Relaxed structures: Sn2WMoS8

One point defect at a time was put into Sn2WMoS8: Sn vacancy (site 1 of 2); S-on-Sn antisite (site 1 of 2). The perfect cell has 36 atoms. Its lattice was held, and the atoms relaxed.

Sn2WMoS8 (P3m1), relaxed in r2SCAN+D3(BJ)-ATM:
{"group": "P3m1", "cell": {"a": 3.371, "c": 24.798}, "sites": [["Mo", "1c", "2/3", "1/3", 0.8766], ["S", "1a", 0, 0, 0.307], ["S", "1a", 0, 0, 0.4383], ["S", "1a", 0, 0, 0.8162], ["S", "1a", 0, 0, 0.937], ["S", "1c", "2/3", "1/3", 0.0623], ["S", "1c", "2/3", "1/3", 0.1832], ["S", "1c", "2/3", "1/3", 0.5624], ["S", "1c", "2/3", "1/3", 0.6936], ["Sn", "1a", 0, 0, 0.6279], ["Sn", "1c", "2/3", "1/3", 0.3727], ["W", "1a", 0, 0, 0.1227]]}

A neutral Sn vacancy (site 1 of 2) in Sn2WMoS8 (P3m1), 36-atom cell, relaxed in r2SCAN+D3(BJ):
{"group": "P31m", "cell": {"a": 5.837, "c": 24.562}, "sites": [["Mo", "1a", 0, 0, 0.8764], ["Mo", "2b", "1/3", "2/3", 0.8764], ["S", "1a", 0, 0, 0.0639], ["S", "1a", 0, 0, 0.1857], ["S", "1a", 0, 0, 0.559], ["S", "1a", 0, 0, 0.6916], ["S", "2b", "1/3", "2/3", 0.064], ["S", "2b", "1/3", "2/3", 0.1861], ["S", "2b", "1/3", "2/3", 0.5584], ["S", "2b", "1/3", "2/3", 0.6911], ["S", "3c", 0, 0.6666, 0.8155], ["S", "3c", 0, 0.6667, 0.9373], ["S", "3c", 0, 0.6903, 0.3099], ["S", "3c", 0, 0.6908, 0.4376], ["Sn", "2b", "1/3", "2/3", 0.3737], ["Sn", "3c", 0, 0.6671, 0.6248], ["W", "3c", 0, 0.6667, 0.125]]}

A neutral Sn vacancy (site 1 of 2) in Sn2WMoS8 (P3m1), 36-atom cell, relaxed in rVV10:
{"group": "P31m", "cell": {"a": 5.943, "c": 24.492}, "sites": [["Mo", "1a", 0, 0, 0.8755], ["Mo", "2b", "1/3", "2/3", 0.8755], ["S", "1a", 0, 0, 0.064], ["S", "1a", 0, 0, 0.1876], ["S", "1a", 0, 0, 0.5554], ["S", "1a", 0, 0, 0.6915], ["S", "2b", "1/3", "2/3", 0.0641], ["S", "2b", "1/3", "2/3", 0.1882], ["S", "2b", "1/3", "2/3", 0.5541], ["S", "2b", "1/3", "2/3", 0.6904], ["S", "3c", 0, 0.6665, 0.8135], ["S", "3c", 0, 0.6667, 0.9373], ["S", "3c", 0, 0.6919, 0.4415], ["S", "3c", 0, 0.6953, 0.311], ["Sn", "2b", "1/3", "2/3", 0.3758], ["Sn", "3c", 0, 0.6675, 0.6227], ["W", "3c", 0, 0.6667, 0.1261]]}

A neutral Sn vacancy (site 1 of 2) in Sn2WMoS8 (P3m1), 36-atom cell, relaxed in r2SCAN+D3(BJ)-ATM:
{"group": "P31m", "cell": {"a": 5.838, "c": 24.798}, "sites": [["Mo", "1a", 0, 0, 0.8766], ["Mo", "2b", "1/3", "2/3", 0.8766], ["S", "1a", 0, 0, 0.0645], ["S", "1a", 0, 0, 0.1852], ["S", "1a", 0, 0, 0.5596], ["S", "1a", 0, 0, 0.691], ["S", "2b", "1/3", "2/3", 0.0646], ["S", "2b", "1/3", "2/3", 0.1855], ["S", "2b", "1/3", "2/3", 0.5592], ["S", "2b", "1/3", "2/3", 0.6906], ["S", "3c", 0, 0.6666, 0.8161], ["S", "3c", 0, 0.6667, 0.9369], ["S", "3c", 0, 0.6894, 0.3101], ["S", "3c", 0, 0.69, 0.4368], ["Sn", "2b", "1/3", "2/3", 0.3735], ["Sn", "3c", 0, 0.667, 0.6249], ["W", "3c", 0, 0.6667, 0.125]]}

A neutral S-on-Sn antisite (site 1 of 2) in Sn2WMoS8 (P3m1), 36-atom cell, relaxed in r2SCAN+D3(BJ):
{"group": "P31m", "cell": {"a": 5.837, "c": 24.562}, "sites": [["Mo", "1a", 0, 0, 0.8764], ["Mo", "2b", "1/3", "2/3", 0.8764], ["S", "1a", 0, 0, 0.0588], ["S", "1a", 0, 0, 0.1805], ["S", "1a", 0, 0, 0.4124], ["S", "1a", 0, 0, 0.5642], ["S", "1a", 0, 0, 0.6966], ["S", "2b", "1/3", "2/3", 0.0588], ["S", "2b", "1/3", "2/3", 0.1806], ["S", "2b", "1/3", "2/3", 0.5641], ["S", "2b", "1/3", "2/3", 0.6966], ["S", "3c", 0, 0.6667, 0.8156], ["S", "3c", 0, 0.6667, 0.9371], ["S", "3c", 0, 0.6741, 0.4436], ["S", "3c", 0, 0.6919, 0.303], ["Sn", "2b", "1/3", "2/3", 0.355], ["Sn", "3c", 0, 0.6666, 0.6304], ["W", "3c", 0, 0.6664, 0.1196]]}

A neutral S-on-Sn antisite (site 1 of 2) in Sn2WMoS8 (P3m1), 36-atom cell, relaxed in rVV10:
{"group": "P31m", "cell": {"a": 5.943, "c": 24.492}, "sites": [["Mo", "1a", 0, 0, 0.8759], ["Mo", "2b", "1/3", "2/3", 0.8759], ["S", "1a", 0, 0, 0.0578], ["S", "1a", 0, 0, 0.1812], ["S", "1a", 0, 0, 0.415], ["S", "1a", 0, 0, 0.5628], ["S", "1a", 0, 0, 0.6982], ["S", "2b", "1/3", "2/3", 0.0577], ["S", "2b", "1/3", "2/3", 0.1814], ["S", "2b", "1/3", "2/3", 0.5623], ["S", "2b", "1/3", "2/3", 0.698], ["S", "3c", 0, 0.6667, 0.8141], ["S", "3c", 0, 0.6667, 0.9375], ["S", "3c", 0, 0.6748, 0.4466], ["S", "3c", 0, 0.6947, 0.3016], ["Sn", "2b", "1/3", "2/3", 0.3549], ["Sn", "3c", 0, 0.6666, 0.6303], ["W", "3c", 0, 0.6663, 0.1195]]}

A neutral S-on-Sn antisite (site 1 of 2) in Sn2WMoS8 (P3m1), 36-atom cell, relaxed in r2SCAN+D3(BJ)-ATM:
{"group": "P31m", "cell": {"a": 5.838, "c": 24.798}, "sites": [["Mo", "1a", 0, 0, 0.8764], ["Mo", "2b", "1/3", "2/3", 0.8764], ["S", "1a", 0, 0, 0.0595], ["S", "1a", 0, 0, 0.18], ["S", "1a", 0, 0, 0.4123], ["S", "1a", 0, 0, 0.5647], ["S", "1a", 0, 0, 0.6959], ["S", "2b", "1/3", "2/3", 0.0594], ["S", "2b", "1/3", "2/3", 0.1802], ["S", "2b", "1/3", "2/3", 0.5646], ["S", "2b", "1/3", "2/3", 0.6959], ["S", "3c", 0, 0.6667, 0.8162], ["S", "3c", 0, 0.6667, 0.9366], ["S", "3c", 0, 0.674, 0.4431], ["S", "3c", 0, 0.6916, 0.3035], ["Sn", "2b", "1/3", "2/3", 0.355], ["Sn", "3c", 0, 0.6666, 0.6303], ["W", "3c", 0, 0.6664, 0.1197]]}
